Relaxed structures: In3Ga3S2Te4

In In3Ga3S2Te4, every Ga atom was replaced by Al or Fe. Each began in the structure of In3Ga3S2Te4, and the atoms and the lattice relaxed within its symmetry.

In3Ga3S2Te4 (Cm), relaxed in r2SCAN+D3(BJ) (VASP):
{"group": "Cm", "cell": {"a": 18.636, "b": 4.011, "c": 10.327, "beta": 106.69}, "sites": [["Ga", "2a", 0.057, 0.5, 0.0933], ["Ga", "2a", 0.1348, 0, 0.4426], ["Ga", "2a", 0.4402, 0, 0.9127], ["In", "2a", 0.2268, 0, 0.2938], ["In", "2a", 0.2696, 0.5, 0.705], ["In", "2a", 0.3691, 0.5, 0.5539], ["S", "2a", 0.1248, 0, 0.0681], ["S", "2a", 0.371, 0.5, 0.9319], ["Te", "2a", 0.0401, 0.5, 0.3444], ["Te", "2a", 0.1647, 0, 0.7093], ["Te", "2a", 0.3292, 0.5, 0.2704], ["Te", "2a", 0.4728, 0, 0.6745]]}

In3Ga3S2Te4 (Cm), relaxed in rev-vdW-DF2 (VASP):
{"group": "Cm", "cell": {"a": 18.386, "b": 4.047, "c": 10.317, "beta": 105.42}, "sites": [["Ga", "2a", 0.0602, 0.5, 0.0872], ["Ga", "2a", 0.3663, 0.5, 0.5556], ["Ga", "2a", 0.4423, 0, 0.9069], ["In", "2a", 0.1304, 0, 0.4482], ["In", "2a", 0.2322, 0, 0.2934], ["In", "2a", 0.2712, 0.5, 0.707], ["S", "2a", 0.1314, 0, 0.0658], ["S", "2a", 0.3724, 0.5, 0.934], ["Te", "2a", 0.0254, 0.5, 0.3279], ["Te", "2a", 0.1663, 0, 0.7324], ["Te", "2a", 0.3394, 0.5, 0.2874], ["Te", "2a", 0.4624, 0, 0.6543]]}

In3Al3S2Te4 (Cm), relaxed in rev-vdW-DF2 (VASP):
{"group": "Cm", "cell": {"a": 18.587, "b": 4.006, "c": 10.372, "beta": 105.24}, "sites": [["Al", "2a", 0.0636, 0.5, 0.0867], ["Al", "2a", 0.3695, 0.5, 0.5521], ["Al", "2a", 0.4391, 0, 0.9084], ["In", "2a", 0.1284, 0, 0.4518], ["In", "2a", 0.2325, 0, 0.3032], ["In", "2a", 0.2696, 0.5, 0.6966], ["S", "2a", 0.1328, 0, 0.0737], ["S", "2a", 0.3718, 0.5, 0.9267], ["Te", "2a", 0.0262, 0.5, 0.3249], ["Te", "2a", 0.1666, 0, 0.7337], ["Te", "2a", 0.3384, 0.5, 0.2864], ["Te", "2a", 0.4616, 0, 0.6556]]}

In3Al3S2Te4 (Cm), held on the lattice of In3Ga3S2Te4, relaxed in r2SCAN+D3(BJ) (VASP):
{"group": "Cm", "cell": {"a": 18.638, "b": 4.011, "c": 10.327, "beta": 106.7}, "sites": [["Al", "2a", 0.061, 0.5, 0.0922], ["Al", "2a", 0.1319, 0, 0.4466], ["Al", "2a", 0.4363, 0, 0.9125], ["In", "2a", 0.2296, 0, 0.3032], ["In", "2a", 0.2681, 0.5, 0.6965], ["In", "2a", 0.3703, 0.5, 0.5501], ["S", "2a", 0.1257, 0, 0.0736], ["S", "2a", 0.3696, 0.5, 0.9256], ["Te", "2a", 0.0405, 0.5, 0.3434], ["Te", "2a", 0.1649, 0, 0.7125], ["Te", "2a", 0.33, 0.5, 0.2677], ["Te", "2a", 0.472, 0, 0.6761]]}

In3Al3S2Te4 (Cm), held on the lattice of In3Ga3S2Te4, relaxed in rev-vdW-DF2 (VASP):
{"group": "Cm", "cell": {"a": 18.384, "b": 4.047, "c": 10.316, "beta": 105.41}, "sites": [["Al", "2a", 0.0642, 0.5, 0.0867], ["Al", "2a", 0.3689, 0.5, 0.5515], ["Al", "2a", 0.4386, 0, 0.9082], ["In", "2a", 0.1288, 0, 0.4522], ["In", "2a", 0.2337, 0, 0.3028], ["In", "2a", 0.2684, 0.5, 0.6973], ["S", "2a", 0.1328, 0, 0.0727], ["S", "2a", 0.3719, 0.5, 0.928], ["Te", "2a", 0.0264, 0.5, 0.3252], ["Te", "2a", 0.1656, 0, 0.7354], ["Te", "2a", 0.3393, 0.5, 0.2847], ["Te", "2a", 0.4613, 0, 0.6552]]}
